Relaxed structures: Mg3AuAg2

Films of Mg3AuAg2 were cut with (110) or (101) faces. Each has the bulk's composition, and bare surfaces. Indices refer to the conventional cell of the ordered crystal (P4/mmm). On the cubic axes of the simpler crystal in which Ag and Au aren't told apart, (110) is of the type {110} and (101) is of the type {310}. The in-plane lattice was held at the bulk's, and all atoms relaxed.

The (110) surface of Mg3AuAg2 (P4/mmm), 9.3 Å film, relaxed in r2SCAN:
24
Lattice="9.6704 0 0 0 4.7045 0 0 0 19.9378" pbc="T T F"
Mg 0 2.352 6.339
Mg 3.288 2.352 6.356
Mg 6.383 2.352 6.356
Au 4.835 0 6.531
Ag 1.624 0 6.571
Ag 8.047 0 6.571
Ag 1.63 2.352 8.697
Ag 8.04 2.352 8.697
Mg 3.279 0 8.833
Mg 6.391 0 8.833
Au 4.835 2.352 8.754
Mg 0 0 8.854
Mg 0 2.352 11.084
Mg 3.279 2.352 11.105
Mg 6.391 2.352 11.105
Ag 1.63 0 11.241
Au 4.835 0 11.184
Ag 8.04 0 11.241
Ag 1.624 2.352 13.367
Au 4.835 2.352 13.406
Ag 8.047 2.352 13.367
Mg 0 0 13.599
Mg 3.288 0 13.582
Mg 6.383 0 13.582

The (110) surface of Mg3AuAg2 (P4/mmm), 9.3 Å film, relaxed in PBEsol:
24
Lattice="9.6258 0 0 0 4.6773 0 0 0 19.9378" pbc="T T F"
Mg 0 2.339 6.332
Mg 3.265 2.339 6.341
Mg 6.361 2.339 6.341
Ag 1.618 0 6.608
Au 4.813 0 6.569
Ag 8.007 0 6.608
Ag 1.623 2.339 8.671
Au 4.813 2.339 8.723
Ag 8.003 2.339 8.671
Mg 0 0 8.881
Mg 3.257 0 8.864
Mg 6.368 0 8.864
Mg 0 2.339 11.057
Mg 3.257 2.339 11.074
Mg 6.368 2.339 11.074
Au 4.813 0 11.215
Ag 1.623 0 11.267
Ag 8.003 0 11.267
Ag 1.618 2.339 13.329
Ag 8.007 2.339 13.329
Au 4.813 2.339 13.369
Mg 0 0 13.606
Mg 3.265 0 13.597
Mg 6.361 0 13.597

The (101) surface of Mg3AuAg2 (P4/mmm), 9.3 Å film, relaxed in r2SCAN:
18
Lattice="10.226 0 0 0 3.3266 0 0 0 21.3059" pbc="T T F"
Mg 6.008 0 6.611
Ag 1.324 1.663 6.623
Mg 9.341 0 7.375
Au 4.103 1.663 7.557
Ag 7.295 1.663 8.469
Mg 2.14 0 8.664
Mg 5.123 0 9.616
Ag 10.209 1.663 9.595
Mg 8.192 0 10.653
Au 3.079 1.663 10.653
Mg 1.035 0 11.689
Ag 6.175 1.663 11.711
Mg 4.019 0 12.642
Ag 9.089 1.663 12.837
Au 2.056 1.663 13.749
Mg 7.043 0 13.931
Mg 0.15 0 14.695
Ag 4.834 1.663 14.683

The (101) surface of Mg3AuAg2 (P4/mmm), 9.3 Å film, relaxed in PBEsol:
18
Lattice="10.1776 0 0 0 3.3074 0 0 0 21.3059" pbc="T T F"
Mg 5.99 0 6.618
Ag 1.316 1.654 6.652
Mg 9.292 0 7.378
Au 4.076 1.654 7.571
Ag 7.257 1.654 8.492
Mg 2.121 0 8.671
Mg 5.109 0 9.621
Ag 10.155 1.654 9.589
Mg 8.154 0 10.653
Au 3.065 1.654 10.653
Mg 1.021 0 11.685
Ag 6.152 1.654 11.717
Mg 4.008 0 12.635
Ag 9.05 1.654 12.814
Au 2.053 1.654 13.735
Mg 7.015 0 13.928
Mg 0.139 0 14.688
Ag 4.813 1.654 14.654
